Crystal record: Pb2MgS3 (P-3m1)

Pb2MgS3 was built from Pb2ZnS3 (P-3m1; itself made from PbS by substitution) by replacing Zn by Mg.

How was it computed?
The geometry is from PBE (GPAW, 550 eV cutoff) under symmetry constraints. Values from the machine-learned potential PET-MAD-S 1.6 follow a separate relaxation.

Computing times, on virtual CPUs of a shared server
Method | k-points | One run
PBE (GPAW) | 7×7×1 | 2.2 min on 2 CPUs
PET-MAD-S 1.6 | n/a | under 1 s on 1 CPU
One run is the wall time to compute the 12-atom cell from scratch, at fixed geometry with those k-points, plus any analysis of its bands, orbitals and charges, which differs between methods.

Spin-orbit coupling is left out of the properties listed below, though the crystal holds Pb. The formation energy's elemental references include the S8 molecule.

Where are the atoms?
The crystal is trigonal (P-3m1). Its primitive cell in extended XYZ format, in Å:
12
Lattice="4.0413 0 0 -2.0207 3.4999 0 0 0 20.245" pbc="T T T"
S 2.021 1.167 6.493
S 0 2.333 2.811
S 0 0 0
S 2.021 1.167 17.434
S 0 2.333 13.752
S 0 0 10.123
Mg 2.021 1.167 1.442
Mg 0 2.333 18.803
Pb 0 2.333 8.308
Pb 0 0 4.68
Pb 0 0 15.565
Pb 2.021 1.167 11.937

Mg has 6 S at 2.71 to 2.74 Å; Pb has 6 S at 2.96 to 2.99 Å.

What does the calculation predict?
Property | PBE | PET-MAD-S 1.6
Band gap (eV) | 0.26 | n/a
Formation energy (eV/atom) | −0.789 | −0.985
Volume per atom (Å³) | 23.86 | 23.59
Bulk modulus (GPa) | n/a | 62

What is known of its stability?
At 0 K, PET-MAD-S 1.6 finds no imaginary vibration in a supercell of 48 atoms.